Relaxed structures: TaNb2N3

In TaNb2N3, every N atom was replaced by C or P. Each began in the structure of TaNb2N3, and the atoms and the lattice relaxed within its symmetry.

TaNb2N3 (Immm), unstable to distortion according to a learned potential, relaxed in r2SCAN (our DFT code):
{"group": "Immm", "cell": {"a": 3.108, "b": 4.398, "c": 9.431}, "sites": [["N", "2a", 0, 0, 0], ["N", "4i", 0, 0, 0.3445], ["Nb", "4j", 0, 0.5, 0.322], ["Ta", "2d", 0, 0.5, 0]]}

TaNb2N3 (Immm), unstable to distortion according to a learned potential, relaxed in LDA (VASP):
{"group": "Immm", "cell": {"a": 3.082, "b": 4.357, "c": 9.254}, "sites": [["N", "2a", 0, 0, 0], ["N", "4i", 0, 0, 0.3386], ["Nb", "4j", 0, 0.5, 0.3284], ["Ta", "2d", 0, 0.5, 0]]}

TaNb2P3 (Immm), unstable to distortion according to a learned potential, relaxed in r2SCAN (our DFT code):
{"group": "Immm", "cell": {"a": 3.582, "b": 5.045, "c": 10.796}, "sites": [["Nb", "4j", 0, 0.5, 0.3208], ["P", "2a", 0, 0, 0], ["P", "4i", 0, 0, 0.3383], ["Ta", "2d", 0, 0.5, 0]]}

TaNb2P3 (Immm), unstable to distortion according to a learned potential, relaxed in LDA (VASP):
{"group": "Immm", "cell": {"a": 3.539, "b": 4.993, "c": 10.623}, "sites": [["Nb", "4j", 0, 0.5, 0.325], ["P", "2a", 0, 0, 0], ["P", "4i", 0, 0, 0.3368], ["Ta", "2d", 0, 0.5, 0]]}

TaNb2C3 (Immm), held on the lattice of TaNb2N3, relaxed in r2SCAN (our DFT code):
{"group": "Immm", "cell": {"a": 3.108, "b": 4.398, "c": 9.428}, "sites": [["C", "2a", 0, 0, 0], ["C", "4i", 0, 0, 0.336], ["Nb", "4j", 0, 0.5, 0.3317], ["Ta", "2d", 0, 0.5, 0]]}

TaNb2C3 (Immm), held on the lattice of TaNb2N3, relaxed in LDA (VASP):
{"group": "Immm", "cell": {"a": 3.085, "b": 4.358, "c": 9.247}, "sites": [["C", "2a", 0, 0, 0], ["C", "4i", 0, 0, 0.3349], ["Nb", "4j", 0, 0.5, 0.3322], ["Ta", "2d", 0, 0.5, 0]]}
